Tetragonal La2Rh3NiAs4 from first principles

The starting structure is a calculated one from the Alexandria database (agm004531710).

We optimised the atoms and lattice with plane-wave r2SCAN in our DFT code, keeping the symmetry. For comparison we relaxed it with the machine-learned potential PET-OMat-S and the hybrid HSE06 (our DFT code).

Computing times, on virtual CPUs of a shared AMD EPYC server
Method | k-points | One run
r2SCAN (our DFT code) | 8×8×3 | 74 s on 1 CPU
r2SCAN (VASP) | 8×8×3 | not given
v2-sregTM (VASP) | 8×8×3 | not given
r2SCAN (our DFT code, second run) | 8×8×3 | 39 s on 1 CPU
HSE06 (our DFT code) | 8×8×3 | 83 s on 8 CPUs
PET-OMat-S | n/a | under 1 s on 1 CPU
PBEsol+DMFT (w2dynamics) | 8×8×4 | not given
One run is the wall time to compute the 10-atom cell from scratch, at fixed geometry with those k-points, plus any analysis of its bands, orbitals and charges, which differs between methods. DMFT's k-points and times are for primitive cells, which can have fewer atoms, and one run covers its bands and all the iterations of its loop.

The properties listed below are for a state with no moment on Ni. HSE06 tends to make a metal's bands too wide and its moments too large, so a GGA is often nearer to measurement. The density of states is a broadened average over interpolated bands, and can be 20% or more from the value at the Fermi level itself. The k-mesh alone can make changes of about 3% in the density of states, so its trend here is hardly resolved.

The crystal is tetragonal (P-4m2). Its primitive cell in extended XYZ format, in Å:
10
Lattice="4.3467 0 0 0 4.3467 0 0 0 9.7299" pbc="T T T"
Ni 0 0 0
As 2.173 2.173 4.865
As 0 0 4.865
As 0 2.173 8.491
As 2.173 0 1.238
Rh 2.173 2.173 0
Rh 0 2.173 6.007
Rh 2.173 0 3.723
La 0 2.173 2.438
La 2.173 0 7.292

At 0 K, HSE06 finds it unstable, with imaginary vibration at the zone centre (down to 48i cm⁻¹).

Formation energy (eV/atom): r2SCAN gives −1.010, PET-OMat-S gives −0.913, HSE06 gives −1.120
Bulk modulus (GPa): PET-OMat-S gives 122
Density of states within 0.4 eV of E_F (states/eV per atom): r2SCAN gives 0.62, HSE06 gives 0.45